Crystal record: MgAg3B (P63/mmc)

This crystal was built from MgRh3B (P63/mmc) by replacing Rh by Ag.

Structure relaxed by r2SCAN in our DFT code. Relaxed separately: PBEsol (our DFT code), the machine-learned potential PET-OMAD-S and optB86b-vdW (VASP).

Computing times, on virtual CPUs of a shared AMD EPYC server
Method | k-points | One run
r2SCAN (our DFT code) | 7×7×7 | 45 s on 1 CPU
r2SCAN (VASP) | 7×7×7 | not given
PBEsol (our DFT code) | 7×7×7 | 23 s on 1 CPU
optB86b-vdW (VASP) | 7×7×7 | not given
LAK (VASP) | 7×7×7 | not given
TASK (VASP) | 7×7×7 | not given
HSE06 (our DFT code) | 7×7×7 | 46 s on 8 CPUs
PET-OMAD-S | n/a | under 1 s on 1 CPU
One run is the wall time to compute the 10-atom cell from scratch, at fixed geometry with those k-points, plus any analysis of its bands, orbitals and charges, which differs between methods.

A machine-learned potential finds that this structure, once disturbed, distorts and gains at least 90 meV per atom. The density of states is a broadened average over interpolated bands, and can be 20% or more from the value at the Fermi level itself.

data_MgAg3B
_symmetry_space_group_name_H-M 'P63/mmc'
_symmetry_Int_Tables_number 194
_cell_length_a 6.354
_cell_length_b 6.354
_cell_length_c 4.479
_cell_angle_alpha 90
_cell_angle_beta 90
_cell_angle_gamma 120
loop_
_atom_site_label
_atom_site_fract_x
_atom_site_fract_y
_atom_site_fract_z
B1 0 0 0
Mg1 0.3333 0.6667 0.25
Ag1 0.3657 0.1828 0.25

At 0 K, PBEsol finds it unstable, with imaginary vibration at the zone centre (down to 236i cm⁻¹). In r2SCAN it is unstable against its elements.

Property | r2SCAN | PBEsol | PET-OMAD-S | optB86b-vdW
Formation energy (eV/atom) | 0.293 | 0.210 | 0.233 | 0.242
Volume per atom (Å³) | 15.66 | 15.26 | 15.30 | 15.58
Bulk modulus (GPa) | n/a | 110 | 107 | n/a
Density of states at E_F (states/eV per atom) | 0.15 | 0.16 | n/a | 0.17
Shear modulus (GPa) | n/a | 46 | 40 | n/a
Debye temperature from elasticity (K) | n/a | 326 | 305 | n/a
Highest phonon at Γ (cm⁻¹) | n/a | 471 | 449 | n/a

It has no band gap in r2SCAN. It has none in HSE06 either.